Relaxed structures: GaAlCl4

Films of GaAlCl4 with (001) faces were cut to different thicknesses. Each has the bulk's composition, and bare surfaces. The in-plane lattice was held at the bulk's, and all atoms relaxed.

GaAlCl4 (P21/c), relaxed in PBEsol (our DFT code):
{"group": "P2_1/c", "cell": {"a": 7.062, "b": 9.471, "c": 11.825, "beta": 126.65}, "sites": [["Al", "4e", 0.4316, 0.5008, 0.1815], ["Cl", "4e", 0.194, 0.0402, 0.1894], ["Cl", "4e", 0.2278, 0.6808, 0.055], ["Cl", "4e", 0.3147, 0.0387, 0.8103], ["Cl", "4e", 0.3826, 0.1792, 0.555], ["Ga", "4e", 0.0959, 0.7493, 0.75]]}

GaAlCl4 (P21/c), relaxed in r2SCAN (VASP):
{"group": "P2_1/c", "cell": {"a": 7.173, "b": 9.58, "c": 11.951, "beta": 126.88}, "sites": [["Al", "4e", 0.4336, 0.0002, 0.6836], ["Cl", "4e", 0.1985, 0.5405, 0.6886], ["Cl", "4e", 0.231, 0.1768, 0.5571], ["Cl", "4e", 0.321, 0.5402, 0.3112], ["Cl", "4e", 0.3833, 0.6764, 0.057], ["Ga", "4e", 0.0982, 0.2499, 0.7499]]}

The (001) surface of GaAlCl4 (P21/c), 4.7 Å film, relaxed in PBEsol (our DFT code):
12
Lattice="7.0615 0 0 0 9.4705 0 0 0 16.7095" pbc="T T F"
Cl 1.239 3.036 6.614
Cl 2.299 6.407 6.616
Cl 3.51 0.339 7.649
Cl 0.025 9.104 7.646
Al 1.768 4.722 7.851
Ga 6.206 2.355 8.352
Ga 4.39 7.09 8.357
Al 1.766 9.457 8.859
Cl 3.51 4.369 9.063
Cl 0.025 5.074 9.061
Cl 1.235 1.672 10.094
Cl 2.296 7.772 10.095

The (001) surface of GaAlCl4 (P21/c), 4.7 Å film, relaxed in r2SCAN (VASP):
12
Lattice="7.1676 0 0 0 9.5777 0 0 0 16.7095" pbc="T T F"
Cl 1.271 3.095 6.616
Cl 2.324 6.456 6.621
Cl 3.524 0.335 7.644
Cl 0.06 9.208 7.641
Al 1.798 4.773 7.853
Ga 6.314 2.389 8.349
Ga 4.441 7.178 8.36
Al 1.79 9.562 8.857
Cl 3.527 4.419 9.068
Cl 0.064 5.124 9.066
Cl 1.264 1.667 10.088
Cl 2.317 7.884 10.094

The (001) surface of GaAlCl4 (P21/c), 9.4 Å film, relaxed in PBEsol (our DFT code):
24
Lattice="7.0615 0 0 0 9.4705 0 0 0 21.415" pbc="T T F"
Cl 1.211 3.026 6.523
Cl 2.327 6.439 6.523
Cl 3.516 0.347 7.664
Al 1.769 4.733 7.701
Cl 0.022 9.119 7.664
Ga 6.132 2.382 8.379
Ga 4.467 7.083 8.378
Cl 3.503 4.348 8.927
Cl 0.034 5.117 8.926
Al 1.769 9.468 8.86
Cl 1.249 1.686 10.109
Cl 2.289 7.778 10.108
Cl 4.781 1.692 11.307
Cl 5.821 7.784 11.306
Cl 7.036 4.353 12.489
Cl 3.567 5.123 12.488
Al 5.301 0.003 12.555
Ga 2.603 2.388 13.037
Ga 0.938 7.089 13.036
Al 5.301 4.738 13.714
Cl 7.048 0.352 13.751
Cl 3.553 9.124 13.751
Cl 4.743 3.031 14.892
Cl 5.859 6.445 14.892

The (001) surface of GaAlCl4 (P21/c), 9.4 Å film, relaxed in r2SCAN (VASP):
24
Lattice="7.1676 0 0 0 9.5777 0 0 0 21.415" pbc="T T F"
Cl 1.259 3.087 6.494
Cl 2.333 6.485 6.494
Cl 3.528 0.364 7.649
Cl 0.063 9.209 7.649
Al 1.796 4.786 7.684
Ga 6.241 2.408 8.32
Ga 4.518 7.167 8.321
Cl 3.519 4.405 8.914
Cl 0.072 5.168 8.912
Al 1.795 9.575 8.851
Cl 1.256 1.678 10.093
Cl 2.335 7.895 10.093
Cl 4.841 1.682 11.322
Cl 5.92 7.9 11.322
Cl 7.104 4.41 12.503
Cl 3.657 5.172 12.501
Al 5.381 0.002 12.564
Ga 2.658 2.411 13.094
Ga 0.935 7.169 13.095
Al 5.38 4.791 13.731
Cl 7.113 0.369 13.766
Cl 3.648 9.214 13.766
Cl 4.843 3.093 14.921
Cl 5.917 6.49 14.921

The (001) surface of GaAlCl4 (P21/c), 14.1 Å film, relaxed in PBEsol (our DFT code):
36
Lattice="7.0615 0 0 0 9.4705 0 0 0 26.1205" pbc="T T F"
Cl 1.22 3.022 6.511
Cl 2.32 6.438 6.511
Cl 3.514 0.352 7.664
Al 1.77 4.73 7.688
Cl 0.026 9.109 7.664
Ga 6.117 2.378 8.361
Ga 4.485 7.082 8.36
Cl 3.503 4.351 8.919
Cl 0.037 5.11 8.92
Al 1.77 9.466 8.862
Cl 1.237 1.682 10.111
Cl 2.304 7.778 10.11
Cl 4.757 1.702 11.213
Cl 5.847 7.761 11.213
Al 5.302 9.467 12.412
Cl 7.039 4.356 12.491
Cl 3.566 5.107 12.491
Ga 2.486 2.364 13.061
Ga 1.057 7.099 13.06
Cl 7.038 0.371 13.63
Cl 3.566 9.091 13.63
Al 5.303 4.731 13.708
Cl 4.758 3.026 14.908
Cl 5.848 6.437 14.907
Cl 1.239 3.043 16.01
Cl 2.306 6.418 16.01
Cl 3.506 0.375 17.201
Cl 0.04 9.086 17.201
Al 1.773 4.73 17.258
Ga 6.12 2.347 17.761
Ga 4.488 7.114 17.76
Al 1.773 9.466 18.432
Cl 3.517 4.374 18.456
Cl 0.029 5.087 18.457
Cl 1.223 1.703 19.61
Cl 2.323 7.758 19.61

The (001) surface of GaAlCl4 (P21/c), 14.1 Å film, relaxed in r2SCAN (VASP):
36
Lattice="7.1676 0 0 0 9.5777 0 0 0 26.1205" pbc="T T F"
Cl 1.269 3.086 6.455
Cl 2.33 6.48 6.453
Cl 3.53 0.358 7.598
Al 1.799 4.784 7.647
Cl 0.067 9.207 7.598
Ga 6.234 2.407 8.27
Ga 4.536 7.161 8.271
Al 1.798 9.572 8.8
Cl 3.521 4.409 8.882
Cl 0.076 5.159 8.88
Cl 1.256 1.674 10.044
Cl 2.341 7.893 10.045
Cl 4.834 1.69 11.202
Cl 5.928 7.881 11.202
Al 5.381 9.575 12.407
Cl 7.106 4.398 12.493
Cl 3.659 5.174 12.494
Ga 2.532 2.393 13.061
Ga 1.064 7.182 13.06
Cl 7.105 0.386 13.627
Cl 3.658 9.186 13.628
Al 5.383 4.786 13.714
Cl 4.836 3.092 14.918
Cl 5.93 6.479 14.918
Cl 1.256 3.105 16.075
Cl 2.34 6.462 16.077
Cl 3.52 0.37 17.241
Cl 0.076 9.198 17.239
Al 1.798 4.783 17.32
Ga 6.227 2.372 17.849
Ga 4.53 7.196 17.851
Cl 3.529 4.418 18.522
Cl 0.067 5.147 18.522
Al 1.797 9.573 18.474
Cl 1.266 1.691 19.668
Cl 2.327 7.874 19.666
